Crystal record: LaNiGaSi (Cmcm)

LaNiGaSi was built from LaPtGeSi (Cmcm) by replacing Ge by Ga, then replacing Pt by Ni.

The geometry is from PBEsol (420 eV cutoff) under symmetry constraints. Values from the hybrid HSE06, the machine-learned potential MACE-MPA-0 and r2SCAN follow a separate relaxation.

Computing times, on virtual CPUs of a shared AMD EPYC server
Method | k-points | One run
PBEsol | 9×9×9 | 68 s on 1 CPU
r2SCAN | 9×9×9 | 83 s on 1 CPU
HSE06 | 7×7×7 | 46 s on 8 CPUs
MACE-MPA-0 | n/a | under 1 s on 1 CPU
PBEsol+DMFT (w2dynamics) | 8×8×8 | not given
One run is the wall time to compute the 8-atom cell from scratch, at fixed geometry with those k-points, plus any analysis of its bands, orbitals and charges, which differs between methods. DMFT's k-points and times are for primitive cells, which can have fewer atoms, and one run covers its bands and all the iterations of its loop.

The properties listed below are for a state with no moment on Ni. HSE06 tends to make a metal's bands too wide and its moments too large, so a GGA is often nearer to measurement. The density of states is a broadened average over interpolated bands, and can be 20% or more from the value at the Fermi level itself.

Property | PBEsol | HSE06 | MACE-MPA-0 | r2SCAN
Formation energy (eV/atom) | −0.775 | −0.789 | −0.729 | −0.764
Volume per atom (Å³) | 18.36 | 18.82 | 19.14 | 18.86
Bulk modulus (GPa) | 103 | 99 | 78 | 100
Density of states at E_F (states/eV per atom) | 0.59 | 0.40 | n/a | 0.52
Shear modulus (GPa) | 55 | 59 | 37 | 55
Debye temperature from elasticity (K) | 361 | 374 | 297 | 363
Highest phonon at Γ (cm⁻¹) | 329 | 326 | 268 | 317

It has no band gap in PBEsol, and the states at the Fermi level are mainly La d and Ga p. It has none in HSE06 either. Dynamical mean-field theory (PBEsol+DMFT in w2dynamics; U = 8.5 eV and J = 0.93 eV on Ni d; no 4f states) describes the paramagnet at 600 K. Such results depend on U and J. The paramagnet is a Fermi liquid. It has a mass enhancement of 1.1 and no large unscreened d moment.

At 0 K, PBEsol finds no imaginary vibration at the zone centre.

{"space_group": "Cmcm (No. 63)", "abc_angstrom": [4.152, 16.941, 4.176], "angles": [90, 90, 90], "sites": [["Si", "4c", 0, 0.2498, 0.25], ["Ga", "4c", 0, 0.5421, 0.25], ["La", "4c", 0, 0.114, 0.75], ["Ni", "4c", 0, 0.6856, 0.25]]}